Relaxed structures: Sn2S3Te

One point defect at a time was put into Sn2S3Te: S vacancy (site 2 of 6); Te vacancy (site 2 of 2); O interstitial. The perfect cell has 24 atoms. Its lattice was held, and the atoms relaxed.

A neutral S vacancy (site 2 of 6) in Sn2S3Te (P1), 24-atom cell, relaxed in r2SCAN+D3(BJ):
23
Lattice="-0.0008 7.4999 0.0001 -1.6132 3.7502 6.3361 12.9513 -1.8761 0.0074" pbc="T T T"
S 0.165 7.498 0.042
Te 9.697 1.877 1.347
Te 9.677 5.622 1.349
Te 5.845 0.003 1.523
Te 5.841 3.747 1.54
S 2.541 1.877 1.768
S 2.543 5.623 1.768
Sn 0.403 3.749 2.264
Sn 0.922 7.499 2.539
Sn 7.414 1.874 3.107
Sn 7.408 5.626 3.105
S -0.824 5.807 3.563
S -0.824 9.191 3.562
S 8.489 3.752 4.512
S 8.487 7.498 4.51
S 5.407 1.873 4.708
S 1.933 3.75 4.685
S 5.41 5.626 4.718
S 1.897 7.499 5.027
Sn 0.443 5.459 5.676
Sn 0.442 9.539 5.676
Sn 6.495 3.746 6.112
Sn 6.488 7.504 6.112

A neutral S vacancy (site 2 of 6) in Sn2S3Te (P1), 24-atom cell, relaxed in rVV10:
23
Lattice="-0.0019 7.6345 0.0006 -1.6365 3.8182 6.5007 12.7183 -1.9118 -0.0984" pbc="T T T"
S 0.112 7.629 0.042
Te 9.609 1.915 1.258
Te 9.576 5.717 1.286
Te 5.624 3.814 1.52
Te 5.635 7.637 1.508
S 2.534 1.933 1.8
S 2.54 5.7 1.8
Sn 0.343 3.816 2.363
Sn 0.891 7.632 2.596
Sn 7.313 1.907 3.124
Sn 7.296 5.729 3.127
S -0.918 5.921 3.678
S -0.918 9.346 3.675
S 8.358 3.824 4.595
S 8.352 7.63 4.596
S 5.193 1.909 4.705
S 5.195 5.727 4.721
S 1.93 3.817 4.828
S 1.911 7.634 5.14
Sn 0.405 5.568 5.817
Sn 0.405 9.698 5.817
Sn 6.265 3.809 6.165
Sn 6.249 7.644 6.162

A neutral Te vacancy (site 2 of 2) in Sn2S3Te (P1), 24-atom cell, relaxed in r2SCAN+D3(BJ):
23
Lattice="-0.0008 7.4999 0.0001 -1.6132 3.7502 6.3361 12.9513 -1.8761 0.0074" pbc="T T T"
S 0.169 3.75 0.072
S 0.177 7.498 0.088
Te 9.582 1.918 1.328
Te 9.58 5.582 1.327
Te 5.844 0.001 1.475
S 2.674 1.891 1.85
S 2.673 5.608 1.85
Sn 1.007 3.748 2.549
Sn 1.035 7.5 2.558
Sn 7.516 1.736 3.195
Sn 7.515 5.766 3.195
S -0.632 5.633 3.267
S -0.632 9.365 3.271
S 5.378 2.037 4.435
S 8.508 3.75 4.441
S 5.379 5.463 4.435
S 8.311 7.501 4.793
S 1.878 3.751 5.008
S 1.898 7.497 5.028
Sn 0.224 5.625 5.725
Sn 0.226 9.373 5.725
Sn 6.468 3.75 6.03
Sn 5.908 7.5 6.139

A neutral Te vacancy (site 2 of 2) in Sn2S3Te (P1), 24-atom cell, relaxed in rVV10:
23
Lattice="-0.0019 7.6345 0.0006 -1.6365 3.8182 6.5007 12.7183 -1.9118 -0.0984" pbc="T T T"
S 0.11 3.818 0.075
S 0.12 7.634 0.104
Te 9.488 1.999 1.274
Te 9.485 5.63 1.271
Te 5.634 -0.001 1.452
S 2.692 1.936 1.892
S 2.689 5.7 1.89
Sn 0.979 3.816 2.62
Sn 1.022 7.637 2.634
Sn 7.374 1.771 3.207
Sn 7.374 5.859 3.208
S -0.694 5.744 3.369
S -0.7 9.527 3.373
S 5.148 2.088 4.448
S 5.15 5.542 4.448
S 8.369 3.815 4.502
S 8.145 7.633 4.846
S 1.882 3.82 5.142
S 1.915 7.635 5.172
Sn 0.188 5.727 5.883
Sn 0.187 9.544 5.879
Sn 6.265 3.814 6.1
Sn 5.577 7.632 6.119

A neutral O interstitial in Sn2S3Te (P1), 24-atom cell, relaxed in r2SCAN+D3(BJ):
25
Lattice="-0.0008 7.4999 0.0001 -1.6132 3.7502 6.3361 12.9513 -1.8761 0.0074" pbc="T T T"
S 0.208 3.674 0.189
S 0.21 7.429 0.176
O 8.82 1.942 0.262
Te 9.56 5.68 1.205
Te 5.874 0.116 1.497
Te 5.868 3.747 1.484
Te 10.005 2.016 1.827
S 2.699 5.561 1.948
S 2.703 1.81 1.965
Sn 1.045 7.434 2.648
Sn 1.058 3.676 2.66
Sn 7.376 5.68 3.025
Sn 7.476 1.94 3.122
S -0.601 5.548 3.405
S -0.612 9.298 3.384
S 5.325 1.943 4.542
S 8.42 3.866 4.528
S 5.246 5.676 4.477
S 8.413 7.506 4.519
S 1.924 3.674 5.105
S 1.919 7.43 5.102
Sn 0.273 5.551 5.839
Sn 0.257 9.301 5.826
Sn 6.328 3.845 5.942
Sn 6.309 7.525 5.916

A neutral O interstitial in Sn2S3Te (P1), 24-atom cell, relaxed in rVV10:
25
Lattice="-0.0019 7.6345 0.0006 -1.6365 3.8182 6.5007 12.7183 -1.9118 -0.0984" pbc="T T T"
O 8.673 2.024 0.204
S 0.118 3.693 0.2
S 0.113 7.516 0.175
Te 9.468 5.78 1.133
Te 5.641 3.831 1.436
Te 5.664 0.156 1.459
Te 9.953 2.219 1.741
S 2.695 1.8 2.012
S 2.683 5.636 1.986
Sn 1.034 3.699 2.743
Sn 0.975 7.537 2.71
Sn 7.278 5.803 3.06
Sn 7.393 2.016 3.157
S -0.704 5.581 3.523
S -0.725 9.427 3.473
S 5.146 2.024 4.541
S 5.058 5.792 4.501
S 8.323 3.97 4.614
S 8.305 7.672 4.572
S 1.912 3.695 5.239
S 1.889 7.52 5.221
Sn 6.152 3.943 6.029
Sn 0.207 5.6 6.003
Sn 6.088 7.688 5.955
Sn 0.178 9.424 5.969
